Relaxed structures: MnS

Films of MnS with (110) faces were cut to different thicknesses. Each has the bulk's composition, and bare surfaces. The in-plane lattice was held at the bulk's, and all atoms relaxed.

The (110) surface of MnS (Fm-3m), 5.1 Å film, spin-polarized, relaxed in LDA (Quantum ESPRESSO):
6
Lattice="3.3913 0 0 0 4.796 0 0 0 16.3815" pbc="T T F"
S 1.696 0 6.566
Mn 1.696 2.398 6.811
Mn 0 0 8.191
S 0 2.398 8.191
Mn 1.696 2.398 9.571
S 1.696 0 9.815

The (110) surface of MnS (Fm-3m), 6.8 Å film, spin-polarized, relaxed in LDA (Quantum ESPRESSO):
8
Lattice="3.3913 0 0 0 4.796 0 0 0 18.0723" pbc="T T F"
S 1.696 0 6.535
Mn 1.696 2.398 6.823
Mn 0 0 8.157
S 0 2.398 8.319
S 1.696 0 9.753
Mn 1.696 2.398 9.915
Mn 0 0 11.25
S 0 2.398 11.537

The (110) surface of MnS (Fm-3m), 8.5 Å film, spin-polarized, relaxed in LDA (Quantum ESPRESSO):
10
Lattice="3.3913 0 0 0 4.796 0 0 0 19.763" pbc="T T F"
S 1.696 0 6.442
Mn 1.696 2.398 6.712
Mn 0 0 8.07
S 0 2.398 8.272
S 1.696 0 9.882
Mn 1.696 2.398 9.882
S 0 2.398 11.491
Mn 0 0 11.693
Mn 1.696 2.398 13.051
S 1.696 0 13.321

The (110) surface of MnS (Fm-3m), 10.1 Å film, spin-polarized, relaxed in LDA (Quantum ESPRESSO):
12
Lattice="3.3913 0 0 0 4.796 0 0 0 21.4538" pbc="T T F"
S 1.696 0 6.512
Mn 1.696 2.398 6.814
Mn 0 0 8.107
S 0 2.398 8.229
Mn 1.696 2.398 9.82
S 1.696 0 9.861
Mn 0 0 11.634
S 0 2.398 11.593
S 1.696 0 13.224
Mn 1.696 2.398 13.347
Mn 0 0 14.64
S 0 2.398 14.942
